Relaxed structures: Sr2LaTe3

The outermost plane of Sr on both faces of a (11-20) film of Sr2LaTe3 was replaced by Ca, Ba or Pb. The film has 24 atoms in its cell. They relaxed, at the in-plane lattice that an earlier step gave it.

A (11-20) film of Sr2LaTe3, about 9 Å thick ({110} on the underlying cubic axes), relaxed in PBEsol:
24
Lattice="11.4136 0 0 0 7.9317 0 0 0 19.8691" pbc="T T F"
Te 5.707 3.966 6.301
Te 1.764 1.372 6.413
Te 9.65 6.559 6.413
Sr 7.65 1.318 6.669
Sr 3.763 6.614 6.669
La 0 3.966 6.944
Sr 3.817 2.676 8.602
Sr 7.596 5.256 8.602
La 0 0 8.759
Te 5.707 0 8.793
Te 9.476 2.59 8.902
Te 1.937 5.342 8.902
Te 1.937 1.376 10.967
Te 9.476 6.556 10.967
La 0 3.966 11.11
Te 5.707 3.966 11.076
Sr 7.596 1.29 11.267
Sr 3.817 6.642 11.267
La 0 0 12.925
Sr 3.763 2.648 13.2
Sr 7.65 5.284 13.2
Te 9.65 2.594 13.456
Te 1.764 5.338 13.456
Te 5.707 0 13.568

A (11-20) film of Sr2LaTe3, about 9 Å thick ({110} on the underlying cubic axes), relaxed in r2SCAN:
24
Lattice="11.4136 0 0 0 7.9317 0 0 0 19.8691" pbc="T T F"
Te 5.707 3.966 6.203
Te 1.773 1.359 6.312
Te 9.64 6.572 6.312
Sr 7.651 1.321 6.584
Sr 3.763 6.61 6.584
La 0 3.966 6.866
Sr 3.819 2.669 8.563
Sr 7.595 5.263 8.563
La 0 0 8.732
Te 5.707 0 8.765
Te 9.467 2.595 8.874
Te 1.947 5.337 8.874
Te 1.947 1.371 10.996
Te 9.467 6.561 10.996
La 0 3.966 11.137
Te 5.707 3.966 11.104
Sr 7.595 1.297 11.306
Sr 3.819 6.634 11.306
La 0 0 13.003
Sr 3.763 2.645 13.285
Sr 7.651 5.287 13.285
Te 9.64 2.607 13.557
Te 1.773 5.325 13.557
Te 5.707 0 13.666

A (11-20) film of Sr2LaTe3, about 9 Å thick ({110} on the underlying cubic axes), with Ca for the outermost Sr, relaxed in PBEsol:
24
Lattice="11.4136 0 0 0 7.9317 0 0 0 20.2709" pbc="T T F"
Te 5.707 3.966 6.571
Te 1.806 1.301 6.657
Te 9.608 6.63 6.657
Ca 7.597 1.346 7.043
Ca 3.816 6.586 7.043
La 0 3.966 7.106
Sr 3.803 2.665 8.816
Sr 7.611 5.267 8.816
La 0 0 8.983
Te 5.707 0 8.974
Te 9.469 2.586 9.058
Te 1.944 5.346 9.058
Te 1.944 1.38 11.213
Te 9.469 6.552 11.213
La 0 3.966 11.288
Te 5.707 3.966 11.297
Sr 7.611 1.301 11.455
Sr 3.803 6.631 11.455
La 0 0 13.165
Ca 3.816 2.62 13.227
Ca 7.597 5.312 13.227
Te 9.608 2.665 13.614
Te 1.806 5.267 13.614
Te 5.707 0 13.699

A (11-20) film of Sr2LaTe3, about 9 Å thick ({110} on the underlying cubic axes), with Ca for the outermost Sr, relaxed in r2SCAN:
24
Lattice="11.4136 0 0 0 7.9317 0 0 0 20.2709" pbc="T T F"
Te 5.707 3.966 6.479
Te 1.825 1.274 6.563
Te 9.589 6.658 6.563
Ca 7.596 1.346 6.966
La 0 3.966 7.021
Ca 3.817 6.585 6.966
Sr 3.805 2.657 8.777
Sr 7.609 5.275 8.777
Te 5.707 0 8.947
La 0 0 8.955
Te 9.461 2.592 9.026
Te 1.952 5.34 9.026
Te 1.952 1.374 11.245
Te 9.461 6.558 11.245
La 0 3.966 11.316
Te 5.707 3.966 11.324
Sr 7.609 1.309 11.494
Sr 3.805 6.623 11.494
La 0 0 13.25
Ca 3.817 2.619 13.305
Ca 7.596 5.312 13.305
Te 9.589 2.692 13.708
Te 1.825 5.24 13.708
Te 5.707 0 13.792

A (11-20) film of Sr2LaTe3, about 9 Å thick ({110} on the underlying cubic axes), with Ba for the outermost Sr, relaxed in PBEsol:
24
Lattice="11.4136 0 0 0 7.9317 0 0 0 20.2709" pbc="T T F"
Te 5.707 3.966 6.455
Te 1.712 1.454 6.582
Te 9.701 6.478 6.582
Ba 7.716 1.302 6.677
Ba 3.698 6.63 6.677
La 0 3.966 7.205
Sr 3.843 2.69 8.799
Sr 7.571 5.241 8.799
La 0 0 8.936
Te 5.707 0 8.981
Te 9.471 2.585 9.147
Te 1.943 5.347 9.147
Te 1.943 1.381 11.124
Te 9.471 6.551 11.124
La 0 3.966 11.335
Te 5.707 3.966 11.289
Sr 7.571 1.275 11.472
Sr 3.843 6.656 11.472
La 0 0 13.066
Ba 3.698 2.664 13.594
Ba 7.716 5.267 13.594
Te 9.701 2.512 13.689
Te 1.712 5.42 13.689
Te 5.707 0 13.816

A (11-20) film of Sr2LaTe3, about 9 Å thick ({110} on the underlying cubic axes), with Ba for the outermost Sr, relaxed in r2SCAN:
24
Lattice="11.4136 0 0 0 7.9317 0 0 0 20.2709" pbc="T T F"
Te 5.707 3.966 6.349
Te 1.713 1.457 6.475
Te 9.701 6.475 6.475
Ba 7.727 1.305 6.57
Ba 3.686 6.627 6.57
La 0 3.966 7.146
Sr 3.851 2.686 8.759
Sr 7.563 5.245 8.759
La 0 0 8.909
Te 5.707 0 8.946
Te 9.457 2.586 9.126
Te 1.957 5.345 9.126
Te 1.957 1.379 11.145
Te 9.457 6.552 11.145
Te 5.707 3.966 11.325
La 0 3.966 11.362
Sr 7.563 1.279 11.512
Sr 3.851 6.652 11.512
La 0 0 13.125
Ba 3.686 2.661 13.701
Ba 7.727 5.271 13.701
Te 9.701 2.509 13.796
Te 1.713 5.423 13.796
Te 5.707 0 13.922

A (11-20) film of Sr2LaTe3, about 9 Å thick ({110} on the underlying cubic axes), with Pb for the outermost Sr, relaxed in PBEsol:
24
Lattice="11.4136 0 0 0 7.9317 0 0 0 20.2709" pbc="T T F"
Pb 6.953 1.041 6.527
Pb 4.46 6.891 6.527
Te 1.754 1.457 6.605
Te 5.707 3.966 6.551
Te 9.66 6.475 6.605
La 0 3.966 6.987
La 0 0 8.756
Sr 3.809 2.678 8.777
Sr 7.605 5.254 8.777
Te 5.707 0 9.105
Te 9.621 2.657 9.097
Te 1.792 5.275 9.097
Te 1.792 1.309 11.174
Te 5.707 3.966 11.166
Te 9.621 6.623 11.174
Sr 7.605 1.288 11.494
La 0 3.966 11.515
Sr 3.809 6.644 11.494
La 0 0 13.284
Te 5.707 0 13.72
Te 9.66 2.509 13.666
Pb 4.46 2.925 13.744
Pb 6.953 5.007 13.744
Te 1.754 5.422 13.666

A (11-20) film of Sr2LaTe3, about 9 Å thick ({110} on the underlying cubic axes), with Pb for the outermost Sr, relaxed in r2SCAN:
24
Lattice="11.4136 0 0 0 7.9317 0 0 0 20.2709" pbc="T T F"
Pb 6.963 1.025 6.343
Pb 4.451 6.907 6.343
Te 1.764 1.467 6.509
Te 5.707 3.966 6.451
Te 9.65 6.465 6.509
La 0 3.966 6.922
La 0 0 8.697
Sr 3.838 2.698 8.738
Sr 7.575 5.233 8.738
Te 5.707 0 8.993
Te 9.623 2.665 9.108
Te 1.791 5.267 9.108
Te 1.791 1.301 11.162
Te 9.623 6.63 11.162
Te 5.707 3.966 11.278
Sr 7.575 1.267 11.533
Sr 3.838 6.664 11.533
La 0 3.966 11.573
La 0 0 13.349
Te 5.707 0 13.82
Te 9.65 2.499 13.762
Te 1.764 5.433 13.762
Pb 4.451 2.941 13.928
Pb 6.963 4.99 13.928
